HfTa4Mo (Amm2)

This crystal was built from Nb5Mo (Cmmm) by replacing 80% of the Nb by Ta in an ordered pattern, then replacing Nb by Hf.

VASP relaxed the cell in r2SCAN, with PBE PAW potentials (Mo_sv, Hf_pv, Ta_pv), a 500 eV cutoff, Gaussian smearing of 0.1 eV. A copy was also relaxed with PBEsol (GPAW) and the machine-learned potential MACE-MPA-0.

Computing times, on virtual CPUs of a shared Intel Xeon server
Method | k-points | One run
r2SCAN (VASP) | 11×8×11 | not given
r2SCAN (GPAW) | 11×8×11 | 11 min on 8 CPUs
PBEsol (GPAW) | 11×8×11 | 2.8 min on 8 CPUs
TM (VASP) | 11×8×11 | not given
MACE-MPA-0 | n/a | under 1 s on 1 CPU
PBEsol+DMFT (w2dynamics) | 12×8×12 | not given
One run is the wall time to compute the 6-atom cell from scratch, at fixed geometry with those k-points, plus any analysis of its bands, orbitals and charges, which differs between methods. DMFT's k-points and times are for primitive cells, which can have fewer atoms, and one run covers its bands and all the iterations of its loop.

The density of states is a broadened average over interpolated bands, and can be 20% or more from the value at the Fermi level itself.

{"space_group": "Amm2 (No. 38)", "abc_angstrom": [4.716, 3.292, 14.044], "angles": [90, 90, 90], "sites": [["Ta", "2a", 0, 0, 0.0026], ["Ta", "2a", 0, 0, 0.6615], ["Hf", "2a", 0, 0, 0.3311], ["Ta", "2b", 0.5, 0, 0.8424], ["Ta", "2b", 0.5, 0, 0.1622], ["Mo", "2b", 0.5, 0, 0.5002]]}

Formation energy (eV/atom): r2SCAN gives 0.039, PBEsol gives 0.036, MACE-MPA-0 gives 0.031
Volume per atom (Å³): r2SCAN gives 18.17, PBEsol gives 17.76, MACE-MPA-0 gives 18.32
Bulk modulus (GPa): MACE-MPA-0 gives 182
Density of states at E_F (states/eV per atom): r2SCAN gives 1.25, PBEsol gives 1.31

It has no band gap in r2SCAN. Dynamical mean-field theory (PBEsol+DMFT in w2dynamics; U = 3.2 eV and J = 0.53 eV on Mo d) describes the paramagnet at 600 K. Such results depend on U and J. The paramagnet is a Fermi liquid. It has a mass enhancement of 1.0 and no large unscreened d moment.

At 0 K, MACE-MPA-0 finds no imaginary vibration in a supercell of 48 atoms. In r2SCAN it is unstable against its elements.